Relaxed structures: MgB4

In MgB4, one B atom in 32 (4-fold site) was replaced by N, Cd or Pb. All runs used one cell of 40 atoms, in which the atoms and the lattice relaxed.

MgB4 (Pnma), relaxed in r2SCAN+SOC:
{"group": "Pnma", "cell": {"a": 5.484, "b": 4.38, "c": 7.398}, "sites": [["B", "4c", 0.0521, 0.75, 0.6478], ["B", "4c", 0.2214, 0.75, 0.8477], ["B", "8d", 0.1328, 0.5581, 0.4372], ["Mg", "4c", 0.043, 0.75, 0.1386]]}

N substituting for B (4-fold site) in MgB4 (Pnma), 1 in 32, relaxed in r2SCAN (doubtful: the result may have an error that comes from the set-up or the analysis):
40
Lattice="-5.5656 4.3388 0.0795 5.5656 4.3388 -0.0795 0.1075 4.3388 -7.3087" pbc="T T T"
B 2.194 8.432 -6.916
B 2.194 11.093 -6.916
B 2.217 6.762 -6.81
B -3.348 8.423 -6.73
Mg -0.071 7.551 -6.33
B 3.233 9.762 -6.339
Mg -0.071 11.973 -6.33
B 1.341 5.423 -6.202
B 1.427 9.762 -6.249
B -2.4 9.762 -5.984
B -1.486 5.423 -4.769
B 0.306 5.423 -4.767
Mg 2.518 7.84 -4.686
B 0.642 9.762 -4.75
Mg -3.047 7.345 -4.607
N -1.785 9.762 -4.492
B 4.918 6.603 -4.339
B -0.647 8.583 -4.259
B -0.733 4.021 -4.145
B -0.733 6.826 -4.145
B 0.703 4.576 -3.214
B 0.703 6.271 -3.214
B 0.809 8.941 -3.213
B -4.756 6.245 -3.134
Mg 2.88 5.423 -2.718
B -0.289 3.225 -2.608
B -0.289 7.622 -2.608
B 1.558 3.254 -2.543
Mg -2.491 5.423 -2.521
B 1.558 7.593 -2.543
Mg 0.235 1.085 -1.058
B 2.534 3.229 -1.098
B -1.222 3.252 -1.115
B -1.222 7.595 -1.115
B -3.031 3.28 -1.018
Mg 0.243 5.423 -1.016
B 3.541 4.598 -0.553
B -2.024 1.91 -0.473
B -1.979 4.589 -0.324
B -1.979 6.258 -0.324

N substituting for B (4-fold site) in MgB4 (Pnma), 1 in 32, relaxed in PBEsol (doubtful: the result may have an error that comes from the set-up or the analysis):
40
Lattice="-5.5193 4.3407 0.0816 5.5193 4.3407 -0.0816 0.1092 4.3407 -7.3243" pbc="T T T"
B 2.177 8.436 -6.93
B 2.177 11.097 -6.93
B 2.203 6.764 -6.822
B -3.317 8.429 -6.74
B 3.218 9.767 -6.364
Mg -0.092 7.546 -6.35
B 1.417 9.767 -6.252
Mg -0.092 11.988 -6.35
B 1.336 5.426 -6.2
B -2.364 9.767 -5.999
B -1.473 5.426 -4.788
B 0.313 5.426 -4.768
Mg 2.473 7.846 -4.693
B 0.652 9.767 -4.748
Mg -3.046 7.347 -4.612
N -1.752 9.767 -4.519
B 4.877 6.609 -4.349
B -0.642 8.584 -4.268
B -0.727 4.024 -4.159
B -0.727 6.827 -4.159
B 0.698 4.577 -3.22
B 0.698 6.274 -3.22
B 0.797 8.943 -3.218
B -4.722 6.249 -3.137
Mg 2.887 5.426 -2.728
B -0.298 3.226 -2.624
B -0.298 7.626 -2.624
B 1.54 3.254 -2.536
Mg -2.441 5.426 -2.534
B 1.54 7.598 -2.536
Mg 0.266 1.085 -1.054
B 2.504 3.225 -1.091
B -1.215 3.256 -1.131
B -1.215 7.596 -1.131
B -3.015 3.286 -1.009
Mg 0.268 5.426 -1.016
B 3.51 4.598 -0.558
B -2.009 1.913 -0.476
B -1.96 4.59 -0.323
B -1.96 6.262 -0.323

N substituting for B (4-fold site) in MgB4 (Pnma), 1 in 32, relaxed in r2SCAN+SOC (doubtful: the result may have an error that comes from the set-up or the analysis):
40
Lattice="-5.5666 4.339 0.0795 5.5666 4.339 -0.0795 0.1076 4.339 -7.3061" pbc="T T T"
B 2.195 8.432 -6.914
B 2.195 11.094 -6.914
B 2.218 6.762 -6.808
B -3.349 8.424 -6.728
Mg -0.068 7.553 -6.327
B 3.233 9.763 -6.336
Mg -0.068 11.972 -6.327
B 1.34 5.424 -6.201
B 1.428 9.763 -6.248
B -2.401 9.763 -5.981
B -1.488 5.424 -4.765
B 0.305 5.424 -4.766
Mg 2.521 7.84 -4.685
B 0.64 9.763 -4.749
Mg -3.046 7.347 -4.605
N -1.786 9.763 -4.489
B 4.918 6.603 -4.337
B -0.648 8.584 -4.258
B -0.734 4.022 -4.143
B -0.734 6.826 -4.143
B 0.704 4.576 -3.214
B 0.704 6.272 -3.214
B 0.809 8.941 -3.213
B -4.757 6.245 -3.134
Mg 2.881 5.424 -2.715
B -0.287 3.225 -2.606
B -0.287 7.622 -2.606
B 1.559 3.254 -2.543
Mg -2.502 5.424 -2.517
B 1.559 7.593 -2.543
Mg 0.231 1.085 -1.06
B 2.536 3.229 -1.098
B -1.221 3.252 -1.114
B -1.221 7.596 -1.114
B -3.031 3.279 -1.019
Mg 0.24 5.424 -1.017
B 3.543 4.598 -0.551
B -2.024 1.911 -0.472
B -1.979 4.589 -0.323
B -1.979 6.259 -0.323

Cd substituting for B (4-fold site) in MgB4 (Pnma), 1 in 32, relaxed in r2SCAN:
40
Lattice="-5.6634 4.4329 -0.1164 5.6634 4.4329 0.1164 -0.1603 4.4329 -7.5433" pbc="T T T"
B -3.838 8.585 -7.252
B 1.825 6.93 -7.136
B 1.929 8.61 -7.022
B 1.929 11.338 -7.022
B -2.942 9.974 -6.775
B 0.999 5.541 -6.489
Mg -0.432 7.635 -6.479
Mg -0.432 12.313 -6.479
B 3.036 9.974 -6.353
B 1.174 9.974 -6.314
Cd -1.896 9.974 -4.997
B -1.593 5.541 -4.913
B 0.251 5.541 -4.874
Mg -3.297 7.62 -4.905
Mg 2.366 7.896 -4.789
B 0.396 9.974 -4.757
B -0.684 4.208 -4.212
B -0.684 6.875 -4.212
B -0.551 8.504 -4.211
B 5.112 7.011 -4.095
B -4.879 6.416 -3.341
B 0.707 4.707 -3.232
B 0.707 6.375 -3.232
B 0.784 9.099 -3.224
Mg -2.635 5.541 -2.82
B -0.296 3.349 -2.631
B 1.555 3.376 -2.56
B -0.296 7.733 -2.631
B 1.555 7.706 -2.56
Mg 2.837 5.541 -2.473
B -3.15 3.263 -1.208
B -1.292 3.346 -1.177
B -1.292 7.736 -1.177
Mg 0.119 1.108 -1.095
B 2.514 3.386 -1.092
Mg 0.098 5.541 -0.965
B -2.206 4.688 -0.64
B -2.206 6.394 -0.64
B -2.082 1.968 -0.499
B 3.582 4.681 -0.383

Cd substituting for B (4-fold site) in MgB4 (Pnma), 1 in 32, relaxed in PBEsol:
40
Lattice="-5.5979 4.43 -0.1217 5.5979 4.43 0.1217 -0.1648 4.43 -7.5748" pbc="T T T"
B -3.808 8.581 -7.284
B 1.79 6.924 -7.162
B 1.903 8.607 -7.043
B 1.903 11.328 -7.043
B -2.897 9.968 -6.827
B 0.987 5.538 -6.49
Mg -0.482 7.635 -6.511
Mg -0.482 12.3 -6.511
B 3.009 9.968 -6.385
B 1.161 9.968 -6.317
Cd -1.865 9.968 -5.055
B -1.568 5.538 -4.963
B 0.264 5.538 -4.878
Mg -3.323 7.635 -4.929
Mg 2.275 7.87 -4.807
B 0.404 9.968 -4.755
B -0.685 4.205 -4.232
B -0.685 6.87 -4.232
B -0.541 8.504 -4.226
B 5.057 7.001 -4.105
B -4.824 6.411 -3.345
B 0.698 4.704 -3.246
B 0.698 6.371 -3.246
B 0.774 9.094 -3.224
Mg -2.563 5.538 -2.85
B -0.306 3.348 -2.653
B -0.306 7.727 -2.653
B 1.532 3.377 -2.553
B 1.532 7.698 -2.553
Mg 2.857 5.538 -2.496
B -3.128 3.254 -1.203
B -1.282 3.343 -1.199
B -1.282 7.732 -1.199
Mg 0.163 1.108 -1.08
B 2.47 3.391 -1.082
Mg 0.138 5.538 -0.956
B -2.188 4.684 -0.659
B -2.188 6.391 -0.659
B -2.054 1.967 -0.502
B 3.544 4.678 -0.381

Cd substituting for B (4-fold site) in MgB4 (Pnma), 1 in 32, relaxed in r2SCAN+SOC:
40
Lattice="-5.6668 4.4332 -0.1148 5.6668 4.4332 0.1148 -0.1585 4.4332 -7.5339" pbc="T T T"
B -3.839 8.586 -7.242
B 1.828 6.93 -7.127
B 1.93 8.611 -7.015
B 1.93 11.338 -7.015
B -2.946 9.975 -6.763
B 1 5.542 -6.482
Mg -0.428 7.638 -6.47
Mg -0.428 12.311 -6.47
B 1.175 9.975 -6.31
B 3.035 9.975 -6.345
Cd -1.896 9.975 -4.989
B -1.595 5.542 -4.906
B 0.248 5.542 -4.868
Mg -3.279 7.617 -4.897
Mg 2.388 7.9 -4.782
B 0.397 9.975 -4.754
B -0.686 4.208 -4.206
B -0.686 6.875 -4.206
B -0.552 8.505 -4.205
B 5.115 7.011 -4.091
B -4.881 6.416 -3.338
B 0.706 4.708 -3.229
B 0.706 6.375 -3.229
B 0.785 9.1 -3.223
Mg -2.639 5.542 -2.811
B -0.293 3.349 -2.626
B 1.557 3.376 -2.559
B -0.293 7.734 -2.626
B 1.557 7.707 -2.559
Mg 2.835 5.542 -2.472
B -3.149 3.264 -1.207
B -1.292 3.346 -1.173
B -1.292 7.737 -1.173
Mg 0.116 1.108 -1.095
B 2.518 3.386 -1.093
Mg 0.093 5.542 -0.968
B -2.207 4.688 -0.636
B -2.207 6.395 -0.636
B -2.084 1.968 -0.497
B 3.583 4.681 -0.382

Pb substituting for B (4-fold site) in MgB4 (Pnma), 1 in 32, relaxed in r2SCAN:
40
Lattice="-5.7121 4.4549 -0.0607 5.7121 4.4549 0.0607 -0.0825 4.4549 -7.5437" pbc="T T T"
B -3.739 8.624 -7.198
B 1.973 6.968 -7.138
B 2.062 8.65 -7.063
B 2.062 11.397 -7.063
B -2.811 10.024 -6.758
B 1.137 5.569 -6.494
Mg -0.33 7.622 -6.52
Mg -0.33 12.425 -6.52
B 1.288 10.024 -6.375
B 3.149 10.024 -6.396
B -1.56 5.569 -4.914
B 0.301 5.569 -4.872
Mg -3.349 7.471 -4.867
Mg 2.363 8.121 -4.806
B 0.469 10.024 -4.822
Pb -2.039 10.024 -4.713
B -0.415 8.529 -4.3
B -0.655 4.218 -4.24
B -0.655 6.919 -4.24
B 5.298 7.063 -4.24
B -4.884 6.43 -3.29
B 0.701 4.728 -3.224
B 0.701 6.409 -3.224
B 0.828 9.162 -3.229
Mg -2.599 5.569 -2.783
B -0.273 3.344 -2.65
B 1.567 3.396 -2.569
B 1.567 7.741 -2.569
B -0.273 7.793 -2.65
Mg 2.654 5.569 -2.29
B -3.155 3.287 -1.171
B -1.295 3.346 -1.191
B -1.295 7.791 -1.191
Mg 0.129 1.114 -1.122
B 2.557 3.396 -1.11
Mg 0.034 5.569 -0.947
B -2.204 4.713 -0.628
B -2.204 6.424 -0.628
B -2.068 1.973 -0.465
B 3.644 4.709 -0.405

Pb substituting for B (4-fold site) in MgB4 (Pnma), 1 in 32, relaxed in PBEsol:
40
Lattice="-5.6444 4.455 -0.0638 5.6444 4.455 0.0638 -0.0853 4.455 -7.5726" pbc="T T T"
B 1.939 6.967 -7.161
B -3.706 8.625 -7.225
B 2.032 8.653 -7.084
B 2.032 11.394 -7.084
B -2.769 10.024 -6.804
B 1.125 5.569 -6.494
Mg -0.367 7.63 -6.547
Mg -0.367 12.417 -6.547
B 1.271 10.024 -6.377
B 3.117 10.024 -6.427
B -1.537 5.569 -4.958
B 0.312 5.569 -4.88
Mg -3.339 7.475 -4.886
Mg 2.305 8.118 -4.822
Pb -2.022 10.024 -4.763
B 0.468 10.024 -4.821
B -0.656 4.22 -4.258
B -0.656 6.918 -4.258
B 5.237 7.063 -4.251
B -0.408 8.53 -4.315
B -4.831 6.43 -3.295
B 0.695 4.728 -3.24
B 0.695 6.41 -3.24
B 0.814 9.162 -3.231
Mg -2.525 5.569 -2.807
B -0.285 3.344 -2.671
B -0.285 7.793 -2.671
B 1.544 3.396 -2.565
B 1.544 7.741 -2.565
Mg 2.664 5.569 -2.31
B -3.133 3.281 -1.165
B -1.285 3.345 -1.212
B -1.285 7.793 -1.212
Mg 0.179 1.114 -1.106
B 2.512 3.401 -1.101
Mg 0.071 5.569 -0.939
B -2.183 4.712 -0.642
B -2.183 6.425 -0.642
B -2.043 1.973 -0.469
B 3.601 4.709 -0.405

Pb substituting for B (4-fold site) in MgB4 (Pnma), 1 in 32, relaxed in r2SCAN+SOC:
40
Lattice="-5.713 4.454 -0.0588 5.713 4.454 0.0588 -0.0802 4.454 -7.5385" pbc="T T T"
B -3.737 8.623 -7.192
B 1.976 6.966 -7.133
B 2.064 8.649 -7.058
B 2.064 11.394 -7.058
B -2.812 10.021 -6.749
B 1.137 5.567 -6.492
Mg -0.324 7.622 -6.516
Mg -0.324 12.421 -6.516
B 1.29 10.021 -6.371
B 3.15 10.021 -6.392
B -1.561 5.567 -4.91
B 0.301 5.567 -4.87
Mg -3.34 7.475 -4.86
Mg 2.373 8.114 -4.801
B 0.475 10.021 -4.818
Pb -2.036 10.021 -4.712
B -0.417 8.529 -4.297
B -0.656 4.216 -4.237
B -0.656 6.919 -4.237
B 5.296 7.06 -4.238
B -4.885 6.429 -3.287
B 0.703 4.727 -3.224
B 0.703 6.408 -3.224
B 0.828 9.16 -3.228
Mg -2.603 5.567 -2.778
B -0.272 3.344 -2.647
B 1.567 3.394 -2.568
B 1.567 7.741 -2.568
B -0.272 7.791 -2.647
Mg 2.66 5.567 -2.297
B -3.155 3.287 -1.169
B -1.295 3.345 -1.189
B -1.295 7.79 -1.189
Mg 0.123 1.113 -1.123
B 2.558 3.394 -1.11
Mg 0.037 5.567 -0.949
B -2.203 4.712 -0.623
B -2.203 6.423 -0.623
B -2.071 1.973 -0.465
B 3.642 4.708 -0.406
